Relaxed structures: LuAuGe

Biaxial strain was applied to LuAuGe in the (0001) plane. Positive strain is tensile. The atoms and the rest of the lattice relaxed, so that the only stress is the imposed one.

LuAuGe (P63mc), +1.5% biaxial strain in the (0001) plane, relaxed in PBEsol (our DFT code):
{"group": "P6_3mc", "cell": {"a": 4.447, "c": 6.944}, "sites": [["Au", "2b", "1/3", "2/3", 0.6963], ["Ge", "2b", "1/3", "2/3", 0.289], ["Lu", "2a", 0, 0, 0.4975]]}

LuAuGe (P63mc), +1.5% biaxial strain in the (0001) plane, relaxed in r2SCAN (our DFT code):
{"group": "P6_3mc", "cell": {"a": 4.46, "c": 7.071}, "sites": [["Au", "2b", "1/3", "2/3", 0.6943], ["Ge", "2b", "1/3", "2/3", 0.2914], ["Lu", "2a", 0, 0, 0.4971]]}

LuAuGe (P63mc), +3% biaxial strain in the (0001) plane, relaxed in PBEsol (our DFT code):
{"group": "P6_3mc", "cell": {"a": 4.512, "c": 6.875}, "sites": [["Au", "2b", "1/3", "2/3", 0.6945], ["Ge", "2b", "1/3", "2/3", 0.2888], ["Lu", "2a", 0, 0, 0.4995]]}

LuAuGe (P63mc), +3% biaxial strain in the (0001) plane, relaxed in r2SCAN (our DFT code):
{"group": "P6_3mc", "cell": {"a": 4.526, "c": 7.002}, "sites": [["Au", "2b", "1/3", "2/3", 0.6918], ["Ge", "2b", "1/3", "2/3", 0.2916], ["Lu", "2a", 0, 0, 0.4993]]}

LuAuGe (P63mc), +4.5% biaxial strain in the (0001) plane, relaxed in PBEsol (our DFT code):
{"group": "P6_3mc", "cell": {"a": 4.578, "c": 6.816}, "sites": [["Au", "2b", "1/3", "2/3", 0.6926], ["Ge", "2b", "1/3", "2/3", 0.2884], ["Lu", "2a", 0, 0, 0.0017]]}

LuAuGe (P63mc), +4.5% biaxial strain in the (0001) plane, relaxed in LDA (VASP):
{"group": "P6_3mc", "cell": {"a": 4.543, "c": 6.743}, "sites": [["Au", "2b", "1/3", "2/3", 0.6924], ["Ge", "2b", "1/3", "2/3", 0.2885], ["Lu", "2a", 0, 0, 0.0019]]}

LuAuGe (P63mc), +4.5% biaxial strain in the (0001) plane, relaxed in r2SCAN (our DFT code):
{"group": "P6_3mc", "cell": {"a": 4.592, "c": 6.943}, "sites": [["Au", "2b", "1/3", "2/3", 0.6893], ["Ge", "2b", "1/3", "2/3", 0.2914], ["Lu", "2a", 0, 0, 0.002]]}

LuAuGe (P63mc), +4.5% biaxial strain in the (0001) plane, other dimensions held, relaxed in PBEsol (our DFT code):
{"group": "P6_3mc", "cell": {"a": 4.578, "c": 7.023}, "sites": [["Au", "2b", "1/3", "2/3", 0.6899], ["Ge", "2b", "1/3", "2/3", 0.2903], ["Lu", "2a", 0, 0, 0.0025]]}

LuAuGe (P63mc), +4.5% biaxial strain in the (0001) plane, other dimensions held, relaxed in r2SCAN (our DFT code):
{"group": "P6_3mc", "cell": {"a": 4.592, "c": 7.153}, "sites": [["Au", "2b", "1/3", "2/3", 0.687], ["Ge", "2b", "1/3", "2/3", 0.2931], ["Lu", "2a", 0, 0, 0.0026]]}
